Orthorhombic In2Fe2SbTe3 from first principles

In2Fe2SbTe3 was modelled from In4SbTe3 (I4/mmm) by replacing 50% of the In by Al in an ordered pattern, then replacing Al by Fe.

How was it computed?
VASP relaxed the cell in PBEsol, with PBE PAW potentials (Fe, In_d, Sb, Te), a 450 eV cutoff, Gaussian smearing of 0.1 eV. That geometry also served for the hybrid HSE06 (VASP). A copy was also relaxed with the machine-learned potential PET-OMat-S.

Computing times, on virtual CPUs of a shared AMD EPYC server
Method | k-points | One run
PBEsol (VASP) | 8×8×8 | 4.8 min on 8 CPUs
r2SCAN (VASP) | 8×8×8 | 19 min on 12 CPUs
HSE06 (VASP) | 6×6×6 | 94 min on 16 CPUs
PET-OMat-S | n/a | under 1 s on 1 CPU
One run is the wall time to compute the 8-atom cell from scratch, at fixed geometry with those k-points, plus any analysis of its bands, orbitals and charges, which differs between methods. HSE06 (VASP) takes its exact exchange from every second k-point along each axis.

A machine-learned potential finds that this structure, once disturbed, distorts and gains at least 58 meV per atom. HSE06 tends to make a metal's bands too wide and its moments too large, so a GGA is often nearer to measurement. The density of states is a broadened average over interpolated bands, and can be 20% or more from the value at the Fermi level itself. The spins were started parallel, and another order may lie lower.

Where are the atoms?
data_In2Fe2SbTe3
_symmetry_space_group_name_H-M 'Imm2'
_symmetry_Int_Tables_number 44
_cell_length_a 5.745
_cell_length_b 5.833
_cell_length_c 11.523
_cell_angle_alpha 90
_cell_angle_beta 90
_cell_angle_gamma 90
loop_
_atom_site_label
_atom_site_fract_x
_atom_site_fract_y
_atom_site_fract_z
Fe1 0 0.5 0.0028
In1 0.5 0 0.0047
Fe2 0 0 0.7495
In2 0 0 0.2378
Sb1 0 0 0.9777
Te1 0 0 0.5202
Te2 0.5 0 0.2768
Te3 0 0.5 0.2305

What does the calculation predict?
Property | Method and value
Formation energy (eV/atom) | PBEsol gives 0.169, PET-OMat-S gives 0.119
Spin moment per atom (μB) | PBEsol gives 0.70, HSE06 gives 0.91
Volume per atom (Å³) | PBEsol gives 24.13, PET-OMat-S gives 25.76
Density of states at E_F (states/eV per atom) | PBEsol gives 1.32, HSE06 gives 0.23

It has no band gap in PBEsol, and the states at the Fermi level are mainly Fe d. It has none in HSE06 either.

What is known of its stability?
At 0 K, PET-OMat-S finds it unstable, with imaginary vibration at the zone centre (down to 47i cm⁻¹). In PBEsol it is unstable against its elements.